Sc3CuPd (P2/m)

This crystal was derived from Sc3Pt2 (P-3m1) by making a 1 + 1 superlattice of Pt and Cu (11-20) planes, then replacing Pt by Pd.

Structure relaxed by r2SCAN in our DFT code. Relaxed separately: the hybrid HSE06 (our DFT code), PBEsol (our DFT code) and the machine-learned potential PET-OMat-S.

Computing times, on virtual CPUs of a shared AMD EPYC server
Method | k-points | One run
r2SCAN (our DFT code) | 7×5×4 | 62 s on 1 CPU
r2SCAN (VASP) | 7×5×4 | not given
PBEsol (our DFT code) | 7×5×4 | 45 s on 1 CPU
SCAN (VASP) | 7×5×4 | not given
HSE06 (our DFT code) | 7×5×4 | 68 s on 6 CPUs
PET-OMat-S | n/a | under 1 s on 1 CPU
One run is the wall time to compute the 10-atom cell from scratch, at fixed geometry with those k-points, plus any analysis of its bands, orbitals and charges, which differs between methods.

A machine-learned potential finds that this structure, once disturbed, distorts and gains at least 35 meV per atom. HSE06 tends to make a metal's bands too wide and its moments too large, so a GGA is often nearer to measurement. The density of states is a broadened average over interpolated bands, and can be 20% or more from the value at the Fermi level itself.

The crystal is monoclinic (P2/m). Its primitive cell in fractional coordinates:
a, b, c = 4.542, 5.608, 7.901 Å; α, β, γ = 90.01°, 90°, 90°
Sc 0 0 0
Sc 0.5 0 0.5
Sc 0 0.66 0.6654
Sc 0.5 0.6585 0.1677
Sc 0 0.34 0.3346
Sc 0.5 0.3415 0.8323
Cu 0 0.1512 0.6664
Cu 0 0.8488 0.3336
Pd 0.5 0.1563 0.1683
Pd 0.5 0.8437 0.8317

At 0 K, PBEsol finds no imaginary vibration at the zone centre, though PET-OMat-S finds it unstable, with imaginary vibration in a supercell of 80 atoms (down to 39i cm⁻¹).

Property | r2SCAN | HSE06 | PBEsol | PET-OMat-S
Formation energy (eV/atom) | −0.398 | −0.436 | −0.362 | −0.368
Volume per atom (Å³) | 20.13 | 20.45 | 19.61 | 20.45
Bulk modulus (GPa) | n/a | n/a | 86 | 76
Density of states at E_F (states/eV per atom) | 0.85 | 0.62 | 1.01 | n/a
Shear modulus (GPa) | n/a | n/a | 32 | 27
Debye temperature from elasticity (K) | n/a | n/a | 308 | 286

It has no band gap in r2SCAN, and the states at the Fermi level are mainly Sc d. It has none in HSE06 either.